Relaxed structures: AgInO2

Biaxial strain was applied to AgInO2 in the (0001) plane. Positive strain is tensile. The atoms and the rest of the lattice relaxed, so that the only stress is the imposed one.

AgInO2 (P63/mmc), relaxed in PBE (VASP):
{"group": "P6_3/mmc", "cell": {"a": 3.34, "c": 12.724}, "sites": [["Ag", "2c", "1/3", "2/3", 0.25], ["In", "2a", 0, 0, 0], ["O", "4f", "1/3", "2/3", 0.0851]]}

AgInO2 (P63/mmc), -1% biaxial strain in the (0001) plane, relaxed in PBE (VASP):
{"group": "P6_3/mmc", "cell": {"a": 3.306, "c": 12.792}, "sites": [["Ag", "2c", "1/3", "2/3", 0.25], ["In", "2a", 0, 0, 0], ["O", "4f", "1/3", "2/3", 0.0859]]}

AgInO2 (P63/mmc), -2% biaxial strain in the (0001) plane, relaxed in PBE (VASP):
{"group": "P6_3/mmc", "cell": {"a": 3.273, "c": 12.861}, "sites": [["Ag", "2c", "1/3", "2/3", 0.25], ["In", "2a", 0, 0, 0], ["O", "4f", "1/3", "2/3", 0.0867]]}

AgInO2 (P63/mmc), -3% biaxial strain in the (0001) plane, relaxed in PBE (VASP):
{"group": "P6_3/mmc", "cell": {"a": 3.239, "c": 12.929}, "sites": [["Ag", "2c", "1/3", "2/3", 0.25], ["In", "2a", 0, 0, 0], ["O", "4f", "1/3", "2/3", 0.0875]]}

AgInO2 (P63/mmc), -3% biaxial strain in the (0001) plane, other dimensions held, relaxed in PBE (VASP):
{"group": "P6_3/mmc", "cell": {"a": 3.239, "c": 12.724}, "sites": [["Ag", "2c", "1/3", "2/3", 0.25], ["In", "2a", 0, 0, 0], ["O", "4f", "1/3", "2/3", 0.0871]]}
